Monoclinic In2CuSn from first principles

The starting structure is that of In (I4/mmm), with 1/4 of the In replaced by Cu and 1/4 of the In replaced by Sn in one ordered arrangement.

Method
VASP relaxed the cell in PBEsol, with PBE PAW potentials (Cu, In_d, Sn_d), a 500 eV cutoff, Gaussian smearing of 0.1 eV.

Computing times, on virtual CPUs of a shared server
Method | k-points | One run
PBEsol (VASP) | 11×11×4 | not given
r2SCAN (GPAW) | 11×11×4 | 3.3 min on 6 CPUs
One run is the wall time to compute the 4-atom cell from scratch, at fixed geometry with those k-points, plus any analysis of its bands, orbitals and charges, which differs between methods.

The relaxed crystal lies within 0.1 Å of the higher symmetry P4mm. In a test of crystals so near a higher symmetry, about one in twenty had stopped over 1 meV per atom short of its minimum. The density of states is a broadened average over interpolated bands, and can be 20% or more from the value at the Fermi level itself. The Fermi velocity is from interpolated bands, which at times puts it 10 to 20% too low.

Structure
{"space_group": "Pm (No. 6)", "abc_angstrom": [3.166, 3.166, 8.604], "angles": [90, 90.04, 90], "sites": [["Cu", "1b", 0.4982, 0.5, 0.2475], ["In", "1a", 0.9989, 0, 0.0487], ["In", "1b", 0.5044, 0.5, 0.7555], ["Sn", "1a", 0.9986, 0, 0.4483]]}

Properties
Property | PBEsol
Formation energy (eV/atom) | 0.048
Volume per atom (Å³) | 21.56
Density of states at E_F (states/eV per atom) | 0.36
Mean Fermi velocity (10⁵ m/s) | 8.9

It has no band gap in PBEsol. The machine-learned potential PET-MAD-S 1.6 has no result, as it relaxes the crystal to another structure.

Stability
In PBEsol it is unstable against its elements.